Relaxed structures: NiCu2Si

Films of NiCu2Si with (100) faces were cut to different thicknesses. Each has the bulk's composition, and bare surfaces. The in-plane lattice was held at the bulk's, and all atoms relaxed.

The (100) surface of NiCu2Si (I-4m2), 3.6 Å film, relaxed in r2SCAN:
8
Lattice="3.6124 0 0 0 6.8253 0 0 0 14.7907" pbc="T T F"
Cu 0 5.3 6.23
Cu 1.806 3.079 6.414
Ni 1.806 0.252 6.743
Si 0 1.606 6.911
Si 1.806 5.019 7.88
Ni 0 3.664 8.048
Cu 0 6.492 8.377
Cu 1.806 1.888 8.561

The (100) surface of NiCu2Si (I-4m2), 3.6 Å film, relaxed in PBEsol:
8
Lattice="3.5814 0 0 0 6.9002 0 0 0 14.7907" pbc="T T F"
Cu 0 5.326 6.242
Cu 1.791 3.14 6.431
Ni 1.791 0.245 6.718
Si 0 1.639 6.917
Si 1.791 5.089 7.874
Ni 0 3.695 8.073
Cu 0 6.59 8.36
Cu 1.791 1.876 8.549

The (100) surface of NiCu2Si (I-4m2), 3.6 Å film, relaxed in r2SCAN+rVV10:
8
Lattice="3.6005 0 0 0 6.8093 0 0 0 14.7907" pbc="T T F"
Cu 0 5.274 6.238
Cu 1.8 3.088 6.415
Ni 1.8 0.244 6.729
Si 0 1.607 6.898
Si 1.8 5.012 7.892
Ni 0 3.649 8.062
Cu 0 6.493 8.376
Cu 1.8 1.87 8.552

The (100) surface of NiCu2Si (I-4m2), 5.4 Å film, relaxed in r2SCAN:
12
Lattice="3.6124 0 0 0 6.8253 0 0 0 16.5813" pbc="T T F"
Ni 1.806 0.127 6.543
Si 0 1.651 6.523
Cu 1.806 3.314 6.463
Cu 0 5.134 6.535
Cu 1.806 1.745 8.291
Ni 0 3.418 8.291
Si 1.806 5.105 8.291
Cu 0 6.82 8.291
Ni 1.806 0.127 10.038
Cu 0 5.134 10.047
Si 0 1.651 10.058
Cu 1.806 3.314 10.118

The (100) surface of NiCu2Si (I-4m2), 5.4 Å film, relaxed in PBEsol:
12
Lattice="3.5814 0 0 0 6.9002 0 0 0 16.5813" pbc="T T F"
Si 0 1.672 6.539
Cu 1.791 3.357 6.477
Cu 0 5.188 6.541
Ni 1.791 0.122 6.556
Cu 1.791 1.762 8.291
Ni 0 3.459 8.291
Si 1.791 5.162 8.291
Cu 0 6.891 8.291
Ni 1.791 0.122 10.026
Si 0 1.672 10.043
Cu 0 5.188 10.04
Cu 1.791 3.357 10.104

The (100) surface of NiCu2Si (I-4m2), 5.4 Å film, relaxed in r2SCAN+rVV10:
12
Lattice="3.6005 0 0 0 6.8093 0 0 0 16.5813" pbc="T T F"
Ni 1.8 0.122 6.545
Si 0 1.648 6.521
Cu 1.8 3.309 6.465
Cu 0 5.122 6.532
Cu 1.8 1.74 8.291
Ni 0 3.413 8.291
Si 1.8 5.092 8.291
Cu 0 6.804 8.291
Ni 1.8 0.122 10.036
Cu 0 5.122 10.049
Si 0 1.648 10.06
Cu 1.8 3.309 10.116

The (100) surface of NiCu2Si (I-4m2), 7.2 Å film, relaxed in r2SCAN:
16
Lattice="3.6124 0 0 0 6.8253 0 0 0 18.372" pbc="T T F"
Si 0 1.616 6.502
Cu 1.806 3.175 6.463
Cu 0 5.2 6.484
Ni 1.806 0.215 6.575
Si 1.806 5.115 8.09
Ni 0 3.376 8.175
Cu 0 0.073 8.341
Cu 1.806 1.706 8.488
Cu 0 5.119 9.884
Cu 1.806 3.485 10.031
Ni 1.806 6.788 10.197
Si 0 1.703 10.282
Ni 0 3.628 11.797
Cu 1.806 1.787 11.888
Si 1.806 5.028 11.87
Cu 0 6.588 11.909

The (100) surface of NiCu2Si (I-4m2), 7.2 Å film, relaxed in PBEsol:
16
Lattice="3.5814 0 0 0 6.9002 0 0 0 18.372" pbc="T T F"
Si 0 1.641 6.541
Cu 1.791 3.232 6.476
Cu 0 5.248 6.489
Ni 1.791 0.197 6.593
Si 1.791 5.17 8.107
Ni 0 3.427 8.188
Cu 0 0.059 8.348
Cu 1.791 1.727 8.476
Cu 0 5.177 9.895
Cu 1.791 3.509 10.024
Ni 1.791 6.877 10.184
Si 0 1.72 10.265
Ni 0 3.647 11.779
Si 1.791 5.091 11.831
Cu 1.791 1.798 11.883
Cu 0 6.682 11.896

The (100) surface of NiCu2Si (I-4m2), 7.2 Å film, relaxed in r2SCAN+rVV10:
16
Lattice="3.6005 0 0 0 6.8093 0 0 0 18.372" pbc="T T F"
Si 0 1.616 6.507
Cu 1.8 3.182 6.471
Cu 0 5.181 6.486
Ni 1.8 0.207 6.577
Si 1.8 5.105 8.1
Ni 0 3.368 8.188
Cu 0 0.067 8.34
Cu 1.8 1.702 8.48
Cu 0 5.106 9.892
Cu 1.8 3.472 10.032
Ni 1.8 6.773 10.184
Si 0 1.701 10.272
Ni 0 3.612 11.795
Cu 1.8 1.776 11.886
Si 1.8 5.021 11.865
Cu 0 6.586 11.901

The (100) surface of NiCu2Si (I-4m2), 9.0 Å film, relaxed in r2SCAN:
20
Lattice="3.6124 0 0 0 6.8253 0 0 0 20.1626" pbc="T T F"
Si 0 1.603 6.543
Cu 1.806 3.178 6.476
Cu 0 5.203 6.469
Ni 1.806 0.217 6.588
Si 1.806 5.099 8.084
Ni 0 3.434 8.215
Cu 0 0 8.359
Cu 1.806 1.721 8.48
Si 0 1.818 10.081
Cu 1.806 3.552 10.081
Cu 0 5.082 10.081
Ni 1.806 6.656 10.081
Cu 1.806 1.721 11.682
Cu 0 0 11.803
Ni 0 3.434 11.948
Si 1.806 5.099 12.078
Ni 1.806 0.217 13.575
Si 0 1.603 13.62
Cu 1.806 3.178 13.687
Cu 0 5.203 13.694

The (100) surface of NiCu2Si (I-4m2), 9.0 Å film, relaxed in PBEsol:
20
Lattice="3.5814 0 0 0 6.9002 0 0 0 20.1626" pbc="T T F"
Cu 1.791 3.265 6.494
Cu 0 5.228 6.494
Ni 1.791 0.176 6.603
Si 0 1.639 6.583
Si 1.791 5.159 8.137
Ni 0 3.473 8.255
Cu 1.791 1.745 8.438
Cu 0 6.889 8.357
Si 0 1.796 10.081
Cu 1.791 3.55 10.081
Cu 0 5.154 10.081
Ni 1.791 6.802 10.081
Cu 1.791 1.745 11.725
Cu 0 6.889 11.806
Ni 0 3.473 11.908
Si 1.791 5.159 12.026
Ni 1.791 0.176 13.56
Si 0 1.639 13.58
Cu 1.791 3.265 13.668
Cu 0 5.228 13.669

The (100) surface of NiCu2Si (I-4m2), 9.0 Å film, relaxed in r2SCAN+rVV10:
20
Lattice="3.6005 0 0 0 6.8093 0 0 0 20.1626" pbc="T T F"
Si 0 1.606 6.546
Cu 1.8 3.189 6.48
Cu 0 5.179 6.472
Ni 1.8 0.204 6.588
Si 1.8 5.089 8.1
Ni 0 3.425 8.23
Cu 0 6.805 8.356
Cu 1.8 1.718 8.465
Si 0 1.796 10.081
Cu 1.8 3.532 10.081
Cu 0 5.075 10.081
Ni 1.8 6.664 10.081
Cu 1.8 1.718 11.698
Cu 0 6.805 11.806
Ni 0 3.425 11.933
Si 1.8 5.089 12.063
Ni 1.8 0.204 13.575
Si 0 1.606 13.617
Cu 1.8 3.189 13.683
Cu 0 5.179 13.69
